Relaxed structures: Pb3ZrTi2O9

Biaxial strain was applied to Pb3ZrTi2O9 in the (010) plane. Positive strain is tensile. Indices refer to the conventional cell of the ordered crystal (Pm). On the tetragonal axes of the simpler crystal in which Ti and Zr aren't told apart, (010) is of the type {100}. The atoms and the rest of the lattice relaxed, so that the only stress is the imposed one.

Pb3ZrTi2O9 (Pm), relaxed in PBE (VASP):
{"group": "Pm", "cell": {"a": 6.082, "b": 3.948, "c": 9.117, "beta": 99.97}, "sites": [["O", "1a", 0.1703, 0, 0.3294], ["O", "1a", 0.488, 0, 0.0011], ["O", "1a", 0.8076, 0, 0.6523], ["O", "1b", 0.0036, 0.5, 0.4868], ["O", "1b", 0.1665, 0.5, 0.8342], ["O", "1b", 0.3225, 0.5, 0.1642], ["O", "1b", 0.494, 0.5, 0.4909], ["O", "1b", 0.6462, 0.5, 0.835], ["O", "1b", 0.8032, 0.5, 0.1571], ["Pb", "1a", 0.1041, 0, 0.0542], ["Pb", "1a", 0.4174, 0, 0.7262], ["Pb", "1a", 0.7764, 0, 0.3681], ["Ti", "1b", 0.2421, 0.5, 0.366], ["Ti", "1b", 0.5507, 0.5, 0.0308], ["Zr", "1b", 0.8879, 0.5, 0.6938]]}

Pb3ZrTi2O9 (Pm), -0.8% biaxial strain in the (010) plane, relaxed in PBE (VASP):
{"group": "Pm", "cell": {"a": 6.034, "b": 3.972, "c": 9.044, "beta": 99.97}, "sites": [["O", "1a", 0.1734, 0, 0.3307], ["O", "1a", 0.4887, 0, 0.0018], ["O", "1a", 0.81, 0, 0.6535], ["O", "1b", 0.0036, 0.5, 0.4861], ["O", "1b", 0.1672, 0.5, 0.8358], ["O", "1b", 0.3207, 0.5, 0.1639], ["O", "1b", 0.4981, 0.5, 0.4923], ["O", "1b", 0.6437, 0.5, 0.834], ["O", "1b", 0.8042, 0.5, 0.1574], ["Pb", "1a", 0.1012, 0, 0.0533], ["Pb", "1a", 0.4153, 0, 0.7249], ["Pb", "1a", 0.7751, 0, 0.3669], ["Ti", "1b", 0.2434, 0.5, 0.3663], ["Ti", "1b", 0.549, 0.5, 0.0303], ["Zr", "1b", 0.8868, 0.5, 0.6932]]}

Pb3ZrTi2O9 (Pm), +0.8% biaxial strain in the (010) plane, relaxed in PBE (VASP):
{"group": "Pm", "cell": {"a": 6.131, "b": 3.924, "c": 9.19, "beta": 99.97}, "sites": [["O", "1a", 0.1672, 0, 0.3281], ["O", "1a", 0.4873, 0, 0.0005], ["O", "1a", 0.8055, 0, 0.6512], ["O", "1b", 0.0033, 0.5, 0.4875], ["O", "1b", 0.1661, 0.5, 0.8325], ["O", "1b", 0.324, 0.5, 0.1645], ["O", "1b", 0.4897, 0.5, 0.4895], ["O", "1b", 0.6489, 0.5, 0.8361], ["O", "1b", 0.8021, 0.5, 0.1569], ["Pb", "1a", 0.1069, 0, 0.0551], ["Pb", "1a", 0.4196, 0, 0.7275], ["Pb", "1a", 0.7776, 0, 0.3694], ["Ti", "1b", 0.2407, 0.5, 0.3656], ["Ti", "1b", 0.5525, 0.5, 0.0314], ["Zr", "1b", 0.8892, 0.5, 0.6944]]}

Pb3ZrTi2O9 (Pm), +1.6% biaxial strain in the (010) plane, relaxed in PBE (VASP):
{"group": "Pm", "cell": {"a": 6.18, "b": 3.901, "c": 9.263, "beta": 99.97}, "sites": [["O", "1a", 0.1642, 0, 0.3268], ["O", "1a", 0.4867, 0, 0.9999], ["O", "1a", 0.8036, 0, 0.6502], ["O", "1b", 0.003, 0.5, 0.4881], ["O", "1b", 0.1658, 0.5, 0.8308], ["O", "1b", 0.3253, 0.5, 0.1647], ["O", "1b", 0.4855, 0.5, 0.4881], ["O", "1b", 0.6515, 0.5, 0.8371], ["O", "1b", 0.8008, 0.5, 0.1567], ["Pb", "1a", 0.1098, 0, 0.0561], ["Pb", "1a", 0.4217, 0, 0.7288], ["Pb", "1a", 0.7789, 0, 0.3708], ["Ti", "1b", 0.2392, 0.5, 0.3653], ["Ti", "1b", 0.5542, 0.5, 0.0319], ["Zr", "1b", 0.8904, 0.5, 0.6951]]}

Pb3ZrTi2O9 (Pm), +1.6% biaxial strain in the (010) plane, other dimensions held, relaxed in PBE (VASP):
{"group": "Pm", "cell": {"a": 6.18, "b": 3.948, "c": 9.263, "beta": 99.97}, "sites": [["O", "1a", 0.1662, 0, 0.3275], ["O", "1a", 0.4867, 0, 0.0002], ["O", "1a", 0.8067, 0, 0.6513], ["O", "1b", 0.0025, 0.5, 0.487], ["O", "1b", 0.164, 0.5, 0.8297], ["O", "1b", 0.3236, 0.5, 0.164], ["O", "1b", 0.4858, 0.5, 0.4877], ["O", "1b", 0.6496, 0.5, 0.8366], ["O", "1b", 0.799, 0.5, 0.1561], ["Pb", "1a", 0.1112, 0, 0.0569], ["Pb", "1a", 0.4219, 0, 0.7304], ["Pb", "1a", 0.782, 0, 0.3716], ["Ti", "1b", 0.2397, 0.5, 0.3652], ["Ti", "1b", 0.553, 0.5, 0.0316], ["Zr", "1b", 0.8887, 0.5, 0.6943]]}
